Relaxed structures: BaPtZn

In BaPtZn, a fraction x of the Zn atoms was replaced by Cd. Every composition used one cell of 12 atoms with 4 of these sites, and the atoms and the lattice relaxed.

BaPtZn (Cmcm), relaxed in r2SCAN (our DFT code):
{"group": "Cmcm", "cell": {"a": 4.429, "b": 7.705, "c": 9.158}, "sites": [["Ba", "4a", 0, 0, 0], ["Pt", "4c", 0, 0.3341, 0.25], ["Zn", "4c", 0, 0.3332, 0.75]]}

BaPtZn (Cmcm), relaxed in PBEsol (our DFT code):
{"group": "Cmcm", "cell": {"a": 4.397, "b": 7.654, "c": 8.928}, "sites": [["Ba", "4a", 0, 0, 0], ["Pt", "4c", 0, 0.3343, 0.25], ["Zn", "4c", 0, 0.3332, 0.75]]}

BaPtZn (Cmcm), relaxed in BEEF-vdW (VASP):
{"group": "Cmcm", "cell": {"a": 4.56, "b": 7.913, "c": 9.051}, "sites": [["Ba", "4a", 0, 0, 0], ["Pt", "4c", 0, 0.3336, 0.25], ["Zn", "4c", 0, 0.3332, 0.75]]}

Ba4Pt4Zn3Cd (Imm2), relaxed in PBEsol (our DFT code):
{"group": "Imm2", "cell": {"a": 4.451, "b": 17.721, "c": 7.823}, "sites": [["Ba", "4d", 0, 0.1287, 0.9939], ["Ba", "4d", 0, 0.3744, 0.0042], ["Cd", "2b", 0, 0.5, 0.6637], ["Pt", "2a", 0, 0, 0.3562], ["Pt", "2b", 0, 0.5, 0.3201], ["Pt", "4d", 0, 0.2519, 0.6633], ["Zn", "2a", 0, 0, 0.6737], ["Zn", "4d", 0, 0.2478, 0.3318]]}

Ba4Pt4Zn3Cd (Imm2), relaxed in BEEF-vdW (VASP):
{"group": "Imm2", "cell": {"a": 4.614, "b": 17.989, "c": 8.093}, "sites": [["Ba", "4d", 0, 0.1288, 0.9937], ["Ba", "4d", 0, 0.3746, 0.0043], ["Cd", "2b", 0, 0.5, 0.6636], ["Pt", "2a", 0, 0, 0.3565], ["Pt", "2b", 0, 0.5, 0.3189], ["Pt", "4d", 0, 0.2519, 0.664], ["Zn", "2a", 0, 0, 0.6734], ["Zn", "4d", 0, 0.2478, 0.3319]]}

Ba2Pt2ZnCd (C2/m), relaxed in PBEsol (our DFT code):
{"group": "C2/m", "cell": {"a": 19.335, "b": 4.468, "c": 8.033, "beta": 114.43}, "sites": [["Ba", "2a", 0, 0, 0], ["Ba", "2d", 0, 0.5, 0.5], ["Ba", "4i", 0.2465, 0, 0.2326], ["Cd", "4i", 0.1288, 0, 0.4613], ["Pt", "4i", 0.1224, 0, 0.7957], ["Pt", "4i", 0.1268, 0.5, 0.2646], ["Zn", "4i", 0.1217, 0.5, 0.9464]]}

Ba2Pt2ZnCd (C2/m), relaxed in BEEF-vdW (VASP):
{"group": "C2/m", "cell": {"a": 19.702, "b": 4.643, "c": 8.301, "beta": 114.83}, "sites": [["Ba", "2a", 0, 0, 0], ["Ba", "2d", 0, 0.5, 0.5], ["Ba", "4i", 0.2463, 0, 0.2321], ["Cd", "4i", 0.1289, 0, 0.4619], ["Pt", "4i", 0.1223, 0, 0.7981], ["Pt", "4i", 0.127, 0.5, 0.2653], ["Zn", "4i", 0.1216, 0.5, 0.9472]]}

Ba4Pt4ZnCd3 (Imm2), relaxed in PBEsol (our DFT code):
{"group": "Imm2", "cell": {"a": 4.551, "b": 17.361, "c": 8.173}, "sites": [["Ba", "4d", 0, 0.1216, 0.9916], ["Ba", "4d", 0, 0.3748, 0.009], ["Cd", "2a", 0, 0, 0.3316], ["Cd", "4d", 0, 0.2553, 0.6707], ["Pt", "2a", 0, 0, 0.6737], ["Pt", "2b", 0, 0.5, 0.6383], ["Pt", "4d", 0, 0.247, 0.3438], ["Zn", "2b", 0, 0.5, 0.3261]]}

Ba4Pt4ZnCd3 (Imm2), relaxed in BEEF-vdW (VASP):
{"group": "Imm2", "cell": {"a": 4.74, "b": 17.667, "c": 8.424}, "sites": [["Ba", "4d", 0, 0.1217, 0.9918], ["Ba", "4d", 0, 0.3747, 0.0094], ["Cd", "2a", 0, 0, 0.3326], ["Cd", "4d", 0, 0.2552, 0.6695], ["Pt", "2a", 0, 0, 0.6774], ["Pt", "2b", 0, 0.5, 0.6396], ["Pt", "4d", 0, 0.2469, 0.3408], ["Zn", "2b", 0, 0.5, 0.3276]]}

BaPtCd (Cmcm), relaxed in r2SCAN (our DFT code):
{"group": "Cmcm", "cell": {"a": 4.752, "b": 8.194, "c": 8.848}, "sites": [["Ba", "4a", 0, 0, 0], ["Cd", "4c", 0, 0.3337, 0.25], ["Pt", "4c", 0, 0.3321, 0.75]]}

BaPtCd (Cmcm), relaxed in PBEsol (our DFT code):
{"group": "Cmcm", "cell": {"a": 4.717, "b": 8.134, "c": 8.582}, "sites": [["Ba", "4a", 0, 0, 0], ["Cd", "4c", 0, 0.3336, 0.25], ["Pt", "4c", 0, 0.3323, 0.75]]}

BaPtCd (Cmcm), relaxed in BEEF-vdW (VASP):
{"group": "Cmcm", "cell": {"a": 4.882, "b": 8.429, "c": 8.748}, "sites": [["Ba", "4a", 0, 0, 0], ["Cd", "4c", 0, 0.3336, 0.25], ["Pt", "4c", 0, 0.3325, 0.75]]}
